Computed properties of MgLaFe2Sb2 (P-3m1)

MgLaFe2Sb2 was derived from MgLaNi2As2 (P-3m1) by replacing As by Sb, then replacing Ni by Fe.

VASP relaxed the cell in PBEsol, with PBE PAW potentials (Mg, Fe, Sb, La), a 500 eV cutoff, Gaussian smearing of 0.1 eV. A copy was also relaxed with the machine-learned potential PET-OMat-S and MS0 (VASP).

Computing times, on virtual CPUs of a shared Intel Xeon server
Method | k-points | One run
PBEsol (VASP) | 9×9×5 | not given
MS0 (VASP) | 9×9×5 | not given
r2SCAN (GPAW) | 9×9×5 | 4.8 min on 8 CPUs
PET-OMat-S | n/a | under 1 s on 1 CPU
PBEsol+DMFT (w2dynamics) | 12×12×6 | not given
One run is the wall time to compute the 6-atom cell from scratch, at fixed geometry with those k-points, plus any analysis of its bands, orbitals and charges, which differs between methods. DMFT's k-points and times are for primitive cells, which can have fewer atoms, and one run covers its bands and all the iterations of its loop.

MS0 is the first meta-GGA “made simple”. Bulk MgLaFe2Sb2 was computed with parallel spins. At its relaxed geometry under PBEsol, the lower of two antiparallel starts ends about 15 meV per magnetic atom higher, and no other order was tried.

data_MgLaFe2Sb2
_symmetry_space_group_name_H-M 'P-3m1'
_symmetry_Int_Tables_number 164
_cell_length_a 4.386
_cell_length_b 4.386
_cell_length_c 7.2
_cell_angle_alpha 90
_cell_angle_beta 90
_cell_angle_gamma 120
loop_
_atom_site_label
_atom_site_fract_x
_atom_site_fract_y
_atom_site_fract_z
Mg1 0 0 0.5
Fe1 0.3333 0.6667 0.3625
Sb1 0.6667 0.3333 0.2751
La1 0 0 0

Method | Formation energy (eV/atom) | Spin moment per atom (μB) | Volume per atom (Å³) | Bulk modulus (GPa)
PBEsol | −0.342 | 0.59 | 19.99 | n/a
PET-OMat-S | −0.324 | n/a | 20.56 | 78
MS0 | n/a | 0.74 | n/a | n/a

It has no band gap in PBEsol, and the states at the Fermi level are mainly Fe d. In Quantum ESPRESSO, PBEsol gives a spin moment per atom of 0.68 μB. The hybrid HSE06 in the program VASP has no result, as it failed a test of convergence. Dynamical mean-field theory (PBEsol+DMFT in w2dynamics; U = 6.6 eV and J = 0.82 eV on Fe d; a static U of 2 eV on Sb p; no 4f states) describes the paramagnet at 600 K. Such results depend on U and J, and some true Mott insulators stay metals. The paramagnet is a metal whose quasiparticles are damped, so its mass enhancement is rough. It has a mass enhancement of 2.5 and unscreened d moments of up to 1.3 μB.

At 0 K, PET-OMat-S finds no imaginary vibration in a supercell of 24 atoms.